Relaxed structures: CdHgZn2S4

Biaxial strain was applied to CdHgZn2S4 in the (0001) plane. Positive strain is tensile. The atoms and the rest of the lattice relaxed, so that the only stress is the imposed one.

CdHgZn2S4 (P3m1), -1.2% biaxial strain in the (0001) plane, relaxed in PBEsol (VASP):
{"group": "P3m1", "cell": {"a": 3.897, "c": 13.222}, "sites": [["Cd", "1a", 0, 0, 0.0045], ["Hg", "1a", 0, 0, 0.5074], ["S", "1a", 0, 0, 0.1938], ["S", "1a", 0, 0, 0.6963], ["S", "1b", "1/3", "2/3", 0.4232], ["S", "1c", "2/3", "1/3", 0.9253], ["Zn", "1b", "1/3", "2/3", 0.2488], ["Zn", "1c", "2/3", "1/3", 0.7507]]}

CdHgZn2S4 (P3m1), -1.2% biaxial strain in the (0001) plane, relaxed in PBE (GPAW):
{"group": "P3m1", "cell": {"a": 3.965, "c": 13.416}, "sites": [["Cd", "1a", 0, 0, 0.0037], ["Hg", "1a", 0, 0, 0.5068], ["S", "1a", 0, 0, 0.193], ["S", "1a", 0, 0, 0.697], ["S", "1b", "1/3", "2/3", 0.423], ["S", "1c", "2/3", "1/3", 0.9265], ["Zn", "1b", "1/3", "2/3", 0.2483], ["Zn", "1c", "2/3", "1/3", 0.7517]]}

CdHgZn2S4 (P3m1), +1.2% biaxial strain in the (0001) plane, relaxed in PBEsol (VASP):
{"group": "P3m1", "cell": {"a": 3.991, "c": 12.989}, "sites": [["Cd", "1a", 0, 0, 0.0018], ["Hg", "1a", 0, 0, 0.5041], ["S", "1a", 0, 0, 0.1955], ["S", "1a", 0, 0, 0.698], ["S", "1b", "1/3", "2/3", 0.4258], ["S", "1c", "2/3", "1/3", 0.9279], ["Zn", "1b", "1/3", "2/3", 0.2474], ["Zn", "1c", "2/3", "1/3", 0.7494]]}

CdHgZn2S4 (P3m1), +1.2% biaxial strain in the (0001) plane, relaxed in PBE (GPAW):
{"group": "P3m1", "cell": {"a": 4.061, "c": 13.198}, "sites": [["Cd", "1a", 0, 0, 0.0011], ["Hg", "1a", 0, 0, 0.5037], ["S", "1a", 0, 0, 0.1945], ["S", "1a", 0, 0, 0.6985], ["S", "1b", "1/3", "2/3", 0.4254], ["S", "1c", "2/3", "1/3", 0.9289], ["Zn", "1b", "1/3", "2/3", 0.2472], ["Zn", "1c", "2/3", "1/3", 0.7506]]}

CdHgZn2S4 (P3m1), +2.4% biaxial strain in the (0001) plane, relaxed in PBEsol (VASP):
{"group": "P3m1", "cell": {"a": 4.039, "c": 12.876}, "sites": [["Cd", "1a", 0, 0, 0.0005], ["Hg", "1a", 0, 0, 0.5024], ["S", "1a", 0, 0, 0.1963], ["S", "1a", 0, 0, 0.6988], ["S", "1b", "1/3", "2/3", 0.427], ["S", "1c", "2/3", "1/3", 0.9292], ["Zn", "1b", "1/3", "2/3", 0.2468], ["Zn", "1c", "2/3", "1/3", 0.7489]]}

CdHgZn2S4 (P3m1), +2.4% biaxial strain in the (0001) plane, relaxed in PBE (GPAW):
{"group": "P3m1", "cell": {"a": 4.109, "c": 13.093}, "sites": [["Cd", "1a", 0, 0, 0.9999], ["Hg", "1a", 0, 0, 0.5022], ["S", "1a", 0, 0, 0.1952], ["S", "1a", 0, 0, 0.6992], ["S", "1b", "1/3", "2/3", 0.4265], ["S", "1c", "2/3", "1/3", 0.9301], ["Zn", "1b", "1/3", "2/3", 0.2468], ["Zn", "1c", "2/3", "1/3", 0.7502]]}

CdHgZn2S4 (P3m1), +2.4% biaxial strain in the (0001) plane, other dimensions held, relaxed in PBEsol (VASP):
{"group": "P3m1", "cell": {"a": 4.039, "c": 13.105}, "sites": [["Cd", "1a", 0, 0, 0.0012], ["Hg", "1a", 0, 0, 0.5034], ["S", "1a", 0, 0, 0.1953], ["S", "1a", 0, 0, 0.6977], ["S", "1b", "1/3", "2/3", 0.4263], ["S", "1c", "2/3", "1/3", 0.9283], ["Zn", "1b", "1/3", "2/3", 0.248], ["Zn", "1c", "2/3", "1/3", 0.7498]]}

CdHgZn2S4 (P3m1), +2.4% biaxial strain in the (0001) plane, other dimensions held, relaxed in PBE (GPAW):
{"group": "P3m1", "cell": {"a": 4.109, "c": 13.307}, "sites": [["Cd", "1a", 0, 0, 0.0006], ["Hg", "1a", 0, 0, 0.503], ["S", "1a", 0, 0, 0.1944], ["S", "1a", 0, 0, 0.6983], ["S", "1b", "1/3", "2/3", 0.4258], ["S", "1c", "2/3", "1/3", 0.9293], ["Zn", "1b", "1/3", "2/3", 0.2477], ["Zn", "1c", "2/3", "1/3", 0.7511]]}
